Relaxed structures: SiO2

The amount of N in SiO2 was varied, by putting it in place of one O atom (site 1 of 3) in cells of 48 and 24 atoms. In each cell the atoms and the lattice relaxed.

SiO2 (I41/amd), relaxed in HSE06:
{"group": "I4_1/amd", "origin": 2, "cell": {"a": 7.121, "c": 17.757}, "sites": [["O", "8c", 0, 0, 0], ["O", "8e", 0, 0.25, 0.1092], ["O", "16g", 0.1856, 0.0644, 0.875], ["Si", "16h", 0, 0.0304, 0.0895]]}

SiO2 (I41/amd), relaxed in PBEsol:
{"group": "I4_1/amd", "origin": 2, "cell": {"a": 7.143, "c": 17.836}, "sites": [["O", "8c", 0, 0, 0], ["O", "8e", 0, 0.25, 0.1096], ["O", "16g", 0.1866, 0.0634, 0.875], ["Si", "16h", 0, 0.0302, 0.0895]]}

SiO2 (I41/amd), relaxed in r2SCAN:
{"group": "I4_1/amd", "origin": 2, "cell": {"a": 7.121, "c": 17.77}, "sites": [["O", "8c", 0, 0, 0], ["O", "8e", 0, 0.25, 0.1093], ["O", "16g", 0.1858, 0.0642, 0.875], ["Si", "16h", 0, 0.0303, 0.0895]]}

N substituting for O (site 1 of 3) in SiO2 (I41/amd), 3.12% N, spin-polarized, relaxed in HSE06:
{"group": "P-1", "cell": {"a": 10.013, "b": 10.081, "c": 10.129, "alpha": 90.04, "beta": 119.37, "gamma": 90.07}, "sites": [["N", "1c", 0, 0.5, 0], ["O", "1b", 0, 0, 0.5], ["O", "1d", 0.5, 0, 0], ["O", "1h", 0.5, 0.5, 0.5], ["O", "2i", 0.0122, 0.6303, 0.7667], ["O", "2i", 0.0137, 0.8678, 0.2822], ["O", "2i", 0.0668, 0.8835, 0.7579], ["O", "2i", 0.0689, 0.6171, 0.2661], ["O", "2i", 0.2192, 0.8009, 0.2044], ["O", "2i", 0.2259, 0.7035, 0.7057], ["O", "2i", 0.2504, 0.4294, 0.2528], ["O", "2i", 0.2523, 0.065, 0.7472], ["O", "2i", 0.2699, 0.7363, 0.9808], ["O", "2i", 0.2795, 0.7646, 0.4836], ["O", "2i", 0.4278, 0.6204, 0.2444], ["O", "2i", 0.4396, 0.8798, 0.7476], ["O", "2i", 0.4772, 0.8704, 0.2139], ["O", "2i", 0.4817, 0.6275, 0.7175], ["Si", "2i", 0.076, 0.0202, 0.6799], ["Si", "2i", 0.0762, 0.4788, 0.1893], ["Si", "2i", 0.1435, 0.7381, 0.8041], ["Si", "2i", 0.1451, 0.7633, 0.3096], ["Si", "2i", 0.348, 0.7572, 0.1608], ["Si", "2i", 0.3565, 0.7439, 0.6637], ["Si", "2i", 0.4248, 0.4809, 0.3204], ["Si", "2i", 0.4288, 0.0189, 0.8207]]}

N substituting for O (site 1 of 3) in SiO2 (I41/amd), 3.12% N, spin-polarized, relaxed in PBEsol:
{"group": "P-1", "cell": {"a": 9.995, "b": 10.078, "c": 10.115, "alpha": 90.11, "beta": 90.06, "gamma": 119.16}, "sites": [["N", "1e", 0.5, 0.5, 0], ["O", "1a", 0, 0, 0], ["O", "1f", 0.5, 0, 0.5], ["O", "1g", 0, 0.5, 0.5], ["O", "2i", 0.0222, 0.7816, 0.8727], ["O", "2i", 0.0257, 0.2852, 0.6296], ["O", "2i", 0.0607, 0.7556, 0.6189], ["O", "2i", 0.0722, 0.2585, 0.881], ["O", "2i", 0.2131, 0.023, 0.7344], ["O", "2i", 0.2223, 0.5255, 0.7661], ["O", "2i", 0.2468, 0.7538, 0.4309], ["O", "2i", 0.2483, 0.2482, 0.0751], ["O", "2i", 0.2852, 0.8099, 0.7908], ["O", "2i", 0.2906, 0.31, 0.704], ["O", "2i", 0.4301, 0.2303, 0.8872], ["O", "2i", 0.4323, 0.7369, 0.612], ["O", "2i", 0.4873, 0.2187, 0.6364], ["O", "2i", 0.4905, 0.7354, 0.8653], ["Si", "2i", 0.0706, 0.6804, 0.4801], ["Si", "2i", 0.0741, 0.1808, 0.0202], ["Si", "2i", 0.1456, 0.8421, 0.754], ["Si", "2i", 0.1536, 0.3448, 0.7452], ["Si", "2i", 0.3555, 0.1948, 0.7397], ["Si", "2i", 0.3577, 0.7002, 0.7589], ["Si", "2i", 0.4232, 0.3113, 0.0244], ["Si", "2i", 0.4232, 0.819, 0.477]]}

N substituting for O (site 1 of 3) in SiO2 (I41/amd), 3.12% N, spin-polarized, relaxed in r2SCAN:
{"group": "P-1", "cell": {"a": 9.965, "b": 10.04, "c": 10.084, "alpha": 90.07, "beta": 90.06, "gamma": 119.12}, "sites": [["N", "1e", 0.5, 0.5, 0], ["O", "1a", 0, 0, 0], ["O", "1f", 0.5, 0, 0.5], ["O", "1g", 0, 0.5, 0.5], ["O", "2i", 0.0224, 0.7827, 0.8723], ["O", "2i", 0.0255, 0.286, 0.6303], ["O", "2i", 0.0614, 0.7557, 0.6185], ["O", "2i", 0.0738, 0.259, 0.8815], ["O", "2i", 0.2131, 0.0232, 0.7338], ["O", "2i", 0.2226, 0.5259, 0.7658], ["O", "2i", 0.247, 0.7536, 0.4317], ["O", "2i", 0.2482, 0.2479, 0.075], ["O", "2i", 0.2847, 0.81, 0.7897], ["O", "2i", 0.2902, 0.3101, 0.7043], ["O", "2i", 0.4286, 0.2301, 0.887], ["O", "2i", 0.432, 0.7373, 0.6121], ["O", "2i", 0.4867, 0.218, 0.6363], ["O", "2i", 0.4894, 0.7346, 0.8656], ["Si", "2i", 0.0706, 0.6803, 0.4798], ["Si", "2i", 0.0743, 0.1807, 0.0206], ["Si", "2i", 0.1454, 0.8424, 0.7535], ["Si", "2i", 0.1535, 0.3451, 0.7454], ["Si", "2i", 0.3552, 0.1948, 0.7394], ["Si", "2i", 0.3576, 0.7005, 0.7589], ["Si", "2i", 0.4226, 0.3102, 0.0246], ["Si", "2i", 0.4235, 0.8191, 0.4769]]}

N substituting for O (site 1 of 3) in SiO2 (I41/amd), 6.25% N, spin-polarized, relaxed in HSE06:
{"group": "C2/m", "cell": {"a": 19.152, "b": 7.135, "c": 7.114, "beta": 111.36}, "sites": [["N", "2b", 0, 0.5, 0], ["O", "2d", 0, 0.5, 0.5], ["O", "4e", 0.25, 0.25, 0], ["O", "4i", 0.1136, 0.5, 0.3758], ["O", "4i", 0.1413, 0, 0.902], ["O", "8j", 0.1228, 0.3147, 0.7016], ["O", "8j", 0.1288, 0.3125, 0.0794], ["Si", "4i", 0.0895, 0.5, 0.5695], ["Si", "4i", 0.0934, 0.5, 0.1358], ["Si", "8j", 0.1609, 0.2192, 0.9204]]}

N substituting for O (site 1 of 3) in SiO2 (I41/amd), 6.25% N, spin-polarized, relaxed in PBEsol:
{"group": "C2/m", "cell": {"a": 19.184, "b": 7.158, "c": 7.134, "beta": 111.19}, "sites": [["N", "2b", 0, 0.5, 0], ["O", "2d", 0, 0.5, 0.5], ["O", "4e", 0.25, 0.25, 0], ["O", "4i", 0.1143, 0.5, 0.3762], ["O", "4i", 0.1407, 0, 0.9011], ["O", "8j", 0.1228, 0.3138, 0.7004], ["O", "8j", 0.1287, 0.3115, 0.0805], ["Si", "4i", 0.0896, 0.5, 0.5694], ["Si", "4i", 0.0926, 0.5, 0.1351], ["Si", "8j", 0.1608, 0.2193, 0.9199]]}

N substituting for O (site 1 of 3) in SiO2 (I41/amd), 6.25% N, spin-polarized, relaxed in r2SCAN:
{"group": "C2/m", "cell": {"a": 19.145, "b": 7.135, "c": 7.114, "beta": 111.28}, "sites": [["N", "2b", 0, 0.5, 0], ["O", "2d", 0, 0.5, 0.5], ["O", "4e", 0.25, 0.25, 0], ["O", "4i", 0.1137, 0.5, 0.3762], ["O", "4i", 0.1412, 0, 0.9022], ["O", "8j", 0.1227, 0.3146, 0.7018], ["O", "8j", 0.1288, 0.3123, 0.0802], ["Si", "4i", 0.0895, 0.5, 0.5698], ["Si", "4i", 0.0932, 0.5, 0.136], ["Si", "8j", 0.1609, 0.2192, 0.9206]]}
